Relaxed structures: Y3PdCu2

In Y3PdCu2, every Pd atom was replaced by Li, Zn or Au. Each began in the structure of Y3PdCu2, and the atoms and the lattice relaxed within its symmetry.

Y3PdCu2 (P4/mmm), relaxed in r2SCAN (our DFT code):
{"group": "P4/mmm", "cell": {"a": 3.483, "c": 10.399}, "sites": [["Cu", "2h", 0.5, 0.5, 0.1662], ["Pd", "1d", 0.5, 0.5, 0.5], ["Y", "1a", 0, 0, 0], ["Y", "2g", 0, 0, 0.3316]]}

Y3PdCu2 (P4/mmm), relaxed in PBEsol (our DFT code):
{"group": "P4/mmm", "cell": {"a": 3.448, "c": 10.273}, "sites": [["Cu", "2h", 0.5, 0.5, 0.1658], ["Pd", "1d", 0.5, 0.5, 0.5], ["Y", "1a", 0, 0, 0], ["Y", "2g", 0, 0, 0.3318]]}

Y3PdCu2 (P4/mmm), relaxed in optB88-vdW (VASP):
{"group": "P4/mmm", "cell": {"a": 3.485, "c": 10.385}, "sites": [["Cu", "2h", 0.5, 0.5, 0.1653], ["Pd", "1d", 0.5, 0.5, 0.5], ["Y", "1a", 0, 0, 0], ["Y", "2g", 0, 0, 0.3319]]}

Y3PdCu2 (P4/mmm), relaxed in mBEEF (VASP):
{"group": "P4/mmm", "cell": {"a": 3.485, "c": 10.463}, "sites": [["Cu", "2h", 0.5, 0.5, 0.1683], ["Pd", "1d", 0.5, 0.5, 0.5], ["Y", "1a", 0, 0, 0], ["Y", "2g", 0, 0, 0.3334]]}

Y3PdCu2 (P4/mmm), relaxed in r2SCAN+D3(BJ)+SOC (our DFT code):
{"group": "P4/mmm", "cell": {"a": 3.46, "c": 10.323}, "sites": [["Cu", "2h", 0.5, 0.5, 0.1662], ["Pd", "1d", 0.5, 0.5, 0.5], ["Y", "1a", 0, 0, 0], ["Y", "2g", 0, 0, 0.3311]]}

Y3PdCu2 (P4/mmm), relaxed in HSE06 (our DFT code):
{"group": "P4/mmm", "cell": {"a": 3.485, "c": 10.586}, "sites": [["Cu", "2h", 0.5, 0.5, 0.1668], ["Pd", "1d", 0.5, 0.5, 0.5], ["Y", "1a", 0, 0, 0], ["Y", "2g", 0, 0, 0.3328]]}

Y3PdCu2 (P4/mmm), relaxed in HSE12 (our DFT code):
{"group": "P4/mmm", "cell": {"a": 3.487, "c": 10.591}, "sites": [["Cu", "2h", 0.5, 0.5, 0.1676], ["Pd", "1d", 0.5, 0.5, 0.5], ["Y", "1a", 0, 0, 0], ["Y", "2g", 0, 0, 0.3327]]}

Y3LiCu2 (P4/mmm), relaxed in PBEsol (our DFT code):
{"group": "P4/mmm", "cell": {"a": 3.474, "c": 10.733}, "sites": [["Cu", "2h", 0.5, 0.5, 0.1636], ["Li", "1d", 0.5, 0.5, 0.5], ["Y", "1a", 0, 0, 0], ["Y", "2g", 0, 0, 0.3106]]}

Y3LiCu2 (P4/mmm), relaxed in optB88-vdW (VASP):
{"group": "P4/mmm", "cell": {"a": 3.514, "c": 10.754}, "sites": [["Cu", "2h", 0.5, 0.5, 0.1653], ["Li", "1d", 0.5, 0.5, 0.5], ["Y", "1a", 0, 0, 0], ["Y", "2g", 0, 0, 0.3134]]}

Y3LiCu2 (P4/mmm), relaxed in r2SCAN+D3(BJ)+SOC (our DFT code):
{"group": "P4/mmm", "cell": {"a": 3.494, "c": 10.749}, "sites": [["Cu", "2h", 0.5, 0.5, 0.1636], ["Li", "1d", 0.5, 0.5, 0.5], ["Y", "1a", 0, 0, 0], ["Y", "2g", 0, 0, 0.3115]]}

Y3LiCu2 (P4/mmm), relaxed in HSE06 (our DFT code):
{"group": "P4/mmm", "cell": {"a": 3.537, "c": 10.9}, "sites": [["Cu", "2h", 0.5, 0.5, 0.165], ["Li", "1d", 0.5, 0.5, 0.5], ["Y", "1a", 0, 0, 0], ["Y", "2g", 0, 0, 0.3149]]}

Y3LiCu2 (P4/mmm), relaxed in HSE12 (our DFT code):
{"group": "P4/mmm", "cell": {"a": 3.538, "c": 10.929}, "sites": [["Cu", "2h", 0.5, 0.5, 0.1649], ["Li", "1d", 0.5, 0.5, 0.5], ["Y", "1a", 0, 0, 0], ["Y", "2g", 0, 0, 0.315]]}

Y3ZnCu2 (P4/mmm), relaxed in PBEsol (our DFT code):
{"group": "P4/mmm", "cell": {"a": 3.458, "c": 10.355}, "sites": [["Cu", "2h", 0.5, 0.5, 0.166], ["Y", "1a", 0, 0, 0], ["Y", "2g", 0, 0, 0.3276], ["Zn", "1d", 0.5, 0.5, 0.5]]}

Y3ZnCu2 (P4/mmm), relaxed in optB88-vdW (VASP):
{"group": "P4/mmm", "cell": {"a": 3.496, "c": 10.46}, "sites": [["Cu", "2h", 0.5, 0.5, 0.1657], ["Y", "1a", 0, 0, 0], ["Y", "2g", 0, 0, 0.328], ["Zn", "1d", 0.5, 0.5, 0.5]]}

Y3ZnCu2 (P4/mmm), relaxed in r2SCAN+D3(BJ)+SOC (our DFT code):
{"group": "P4/mmm", "cell": {"a": 3.467, "c": 10.447}, "sites": [["Cu", "2h", 0.5, 0.5, 0.1662], ["Y", "1a", 0, 0, 0], ["Y", "2g", 0, 0, 0.3266], ["Zn", "1d", 0.5, 0.5, 0.5]]}

Y3ZnCu2 (P4/mmm), relaxed in HSE06 (our DFT code):
{"group": "P4/mmm", "cell": {"a": 3.526, "c": 10.569}, "sites": [["Cu", "2h", 0.5, 0.5, 0.1677], ["Y", "1a", 0, 0, 0], ["Y", "2g", 0, 0, 0.3292], ["Zn", "1d", 0.5, 0.5, 0.5]]}

Y3ZnCu2 (P4/mmm), relaxed in HSE12 (our DFT code):
{"group": "P4/mmm", "cell": {"a": 3.532, "c": 10.559}, "sites": [["Cu", "2h", 0.5, 0.5, 0.168], ["Y", "1a", 0, 0, 0], ["Y", "2g", 0, 0, 0.3294], ["Zn", "1d", 0.5, 0.5, 0.5]]}

Y3AuCu2 (P4/mmm), relaxed in optB88-vdW (VASP):
{"group": "P4/mmm", "cell": {"a": 3.518, "c": 10.465}, "sites": [["Au", "1d", 0.5, 0.5, 0.5], ["Cu", "2h", 0.5, 0.5, 0.1619], ["Y", "1a", 0, 0, 0], ["Y", "2g", 0, 0, 0.3257]]}

Y3AuCu2 (P4/mmm), relaxed in mBEEF (VASP):
{"group": "P4/mmm", "cell": {"a": 3.515, "c": 10.511}, "sites": [["Au", "1d", 0.5, 0.5, 0.5], ["Cu", "2h", 0.5, 0.5, 0.1625], ["Y", "1a", 0, 0, 0], ["Y", "2g", 0, 0, 0.3281]]}

Y3AuCu2 (P4/mmm), relaxed in r2SCAN+D3(BJ)+SOC (our DFT code):
{"group": "P4/mmm", "cell": {"a": 3.49, "c": 10.393}, "sites": [["Au", "1d", 0.5, 0.5, 0.5], ["Cu", "2h", 0.5, 0.5, 0.1618], ["Y", "1a", 0, 0, 0], ["Y", "2g", 0, 0, 0.3262]]}

Y3AuCu2 (P4/mmm), relaxed in HSE06 (our DFT code):
{"group": "P4/mmm", "cell": {"a": 3.519, "c": 10.658}, "sites": [["Au", "1d", 0.5, 0.5, 0.5], ["Cu", "2h", 0.5, 0.5, 0.1625], ["Y", "1a", 0, 0, 0], ["Y", "2g", 0, 0, 0.3289]]}

Y3AuCu2 (P4/mmm), relaxed in HSE12 (our DFT code):
{"group": "P4/mmm", "cell": {"a": 3.519, "c": 10.679}, "sites": [["Au", "1d", 0.5, 0.5, 0.5], ["Cu", "2h", 0.5, 0.5, 0.1629], ["Y", "1a", 0, 0, 0], ["Y", "2g", 0, 0, 0.3293]]}

Y3LiCu2 (P4/mmm), held on the lattice of Y3PdCu2, relaxed in r2SCAN (our DFT code):
{"group": "P4/mmm", "cell": {"a": 3.483, "c": 10.399}, "sites": [["Cu", "2h", 0.5, 0.5, 0.1644], ["Li", "1d", 0.5, 0.5, 0.5], ["Y", "1a", 0, 0, 0], ["Y", "2g", 0, 0, 0.3155]]}

Y3LiCu2 (P4/mmm), held on the lattice of Y3PdCu2, relaxed in PBEsol (our DFT code):
{"group": "P4/mmm", "cell": {"a": 3.448, "c": 10.273}, "sites": [["Cu", "2h", 0.5, 0.5, 0.165], ["Li", "1d", 0.5, 0.5, 0.5], ["Y", "1a", 0, 0, 0], ["Y", "2g", 0, 0, 0.3166]]}

Y3LiCu2 (P4/mmm), held on the lattice of Y3PdCu2, relaxed in optB88-vdW (VASP):
{"group": "P4/mmm", "cell": {"a": 3.485, "c": 10.385}, "sites": [["Cu", "2h", 0.5, 0.5, 0.1663], ["Li", "1d", 0.5, 0.5, 0.5], ["Y", "1a", 0, 0, 0], ["Y", "2g", 0, 0, 0.3181]]}

Y3LiCu2 (P4/mmm), held on the lattice of Y3PdCu2, relaxed in r2SCAN+D3(BJ)+SOC (our DFT code):
{"group": "P4/mmm", "cell": {"a": 3.46, "c": 10.323}, "sites": [["Cu", "2h", 0.5, 0.5, 0.1644], ["Li", "1d", 0.5, 0.5, 0.5], ["Y", "1a", 0, 0, 0], ["Y", "2g", 0, 0, 0.3167]]}

Y3LiCu2 (P4/mmm), held on the lattice of Y3PdCu2, relaxed in HSE06 (our DFT code):
{"group": "P4/mmm", "cell": {"a": 3.484, "c": 10.589}, "sites": [["Cu", "2h", 0.5, 0.5, 0.1657], ["Li", "1d", 0.5, 0.5, 0.5], ["Y", "1a", 0, 0, 0], ["Y", "2g", 0, 0, 0.3186]]}

Y3LiCu2 (P4/mmm), held on the lattice of Y3PdCu2, relaxed in HSE12 (our DFT code):
{"group": "P4/mmm", "cell": {"a": 3.487, "c": 10.589}, "sites": [["Cu", "2h", 0.5, 0.5, 0.1653], ["Li", "1d", 0.5, 0.5, 0.5], ["Y", "1a", 0, 0, 0], ["Y", "2g", 0, 0, 0.3186]]}
